Relaxed structures: TiS

The outermost plane of S on both faces of a (11-20) film of TiS was replaced by O or Se. The film has 10 atoms in its cell. They relaxed, at the in-plane lattice that an earlier step gave it.

A (11-20) film of TiS, about 8 Å thick, relaxed in PBE (VASP):
10
Lattice="3.221 0 0 0 5.6608 0 0 0 19.5342" pbc="T T F"
S 1.611 2.796 6.318
Ti 0 4.486 6.868
S 1.611 0.096 8.129
Ti 0 2.002 8.121
S 1.611 2.884 9.767
Ti 0 4.774 9.767
S 1.611 0.096 11.406
Ti 0 2.002 11.413
Ti 0 4.486 12.666
S 1.611 2.796 13.217

A (11-20) film of TiS, about 8 Å thick, relaxed in BLYP (SIESTA):
10
Lattice="3.221 0 0 0 5.6608 0 0 0 19.5342" pbc="T T F"
S 1.611 2.771 6.103
Ti 0 4.446 6.762
Ti 0 2.046 8.042
S 1.611 0.099 8.058
S 1.611 2.89 9.767
Ti 0 4.804 9.767
S 1.611 0.099 11.476
Ti 0 2.046 11.492
Ti 0 4.446 12.772
S 1.611 2.771 13.431

A (11-20) film of TiS, about 8 Å thick, with O for the outermost S, relaxed in PBE (VASP):
10
Lattice="3.221 0 0 0 5.6608 0 0 0 19.9115" pbc="T T F"
O 1.611 3.038 7.008
Ti 0 4.211 7.103
S 1.611 0.083 8.224
Ti 0 2.06 8.283
S 1.611 2.867 9.956
Ti 0 4.767 9.956
Ti 0 2.06 11.628
S 1.611 0.083 11.688
Ti 0 4.211 12.808
O 1.611 3.038 12.904

A (11-20) film of TiS, about 8 Å thick, with O for the outermost S, relaxed in BLYP (SIESTA):
10
Lattice="3.221 0 0 0 5.6608 0 0 0 19.9115" pbc="T T F"
O 1.611 3.026 6.891
Ti 0 4.203 6.997
S 1.611 0.083 8.161
Ti 0 2.081 8.211
S 1.611 2.855 9.956
Ti 0 4.775 9.956
Ti 0 2.081 11.701
S 1.611 0.083 11.75
Ti 0 4.203 12.914
O 1.611 3.026 13.021

A (11-20) film of TiS, about 8 Å thick, with Se for the outermost S, spin-polarized, relaxed in PBE (VASP):
10
Lattice="3.221 0 0 0 5.6608 0 0 0 19.9115" pbc="T T F"
Se 1.611 2.725 6.348
Ti 0 4.624 6.905
S 1.611 0.065 8.326
Ti 0 1.975 8.321
S 1.611 2.876 9.956
Ti 0 4.763 9.956
S 1.611 0.065 11.585
Ti 0 1.975 11.59
Ti 0 4.624 13.006
Se 1.611 2.725 13.563

A (11-20) film of TiS, about 8 Å thick, with Se for the outermost S, spin-polarized, relaxed in BLYP (SIESTA) (doubtful):
10
Lattice="3.221 0 0 0 5.6608 0 0 0 19.9115" pbc="T T F"
Se 1.611 2.71 6.065
Ti 0 4.468 6.949
S 1.611 0.113 8.246
Ti 0 2.051 8.244
S 1.611 2.909 9.956
Ti 0 4.826 9.956
S 1.611 0.113 11.666
Ti 0 2.051 11.668
Ti 0 4.468 12.963
Se 1.611 2.71 13.847
